Crystal record: Ag7Al (I4/mmm)

The starting structure is a calculated one from the Alexandria database (agm003264440).

The geometry is from r2SCAN (our DFT code, 500 eV cutoff) under symmetry constraints. Values from PBEsol (our DFT code) and the machine-learned potential PET-OMat-S follow a separate relaxation.

Computing times, on virtual CPUs of a shared AMD EPYC server
Method | k-points | One run
r2SCAN (our DFT code) | 10×10×10 | 82 s on 1 CPU
r2SCAN (VASP) | 10×10×10 | not given
PBEsol (our DFT code) | 10×10×10 | 28 s on 2 CPUs
r2SCAN+SOC (our DFT code) | 10×10×10 | 91 s on 2 CPUs
HSE06 (our DFT code) | 10×10×10 | 58 s on 16 CPUs
HSEsol (our DFT code) | 10×10×10 | 75 s on 16 CPUs
PET-OMat-S | n/a | under 1 s on 1 CPU
One run is the wall time to compute the 8-atom cell from scratch, at fixed geometry with those k-points, plus any analysis of its bands, orbitals and charges, which differs between methods.

The density of states is a broadened average over interpolated bands, and can be 20% or more from the value at the Fermi level itself.

The crystal is tetragonal, I4/mmm (No. 139), with a = 4.095 Å, c = 16.186 Å. Its sites are Al 2b (0, 0, 1/2); Ag 2a (0, 0, 0), 4e (0, 0, 0.2491), 8g (0, 1/2, 0.1221).

Property | r2SCAN | PBEsol | PET-OMat-S
Formation energy (eV/atom) | −0.015 | −0.050 | −0.039
Volume per atom (Å³) | 16.97 | 16.43 | 17.46
Bulk modulus (GPa) | n/a | 119 | 91
Density of states at E_F (states/eV per atom) | 0.26 | 0.26 | n/a
Shear modulus (GPa) | n/a | 37 | 23
Debye temperature from elasticity (K) | n/a | 255 | 205
Highest phonon at Γ (cm⁻¹) | n/a | 207 | 183

It has no band gap in r2SCAN. It has none in HSE06 or HSEsol either.

At 0 K, PBEsol finds no imaginary vibration at the zone centre.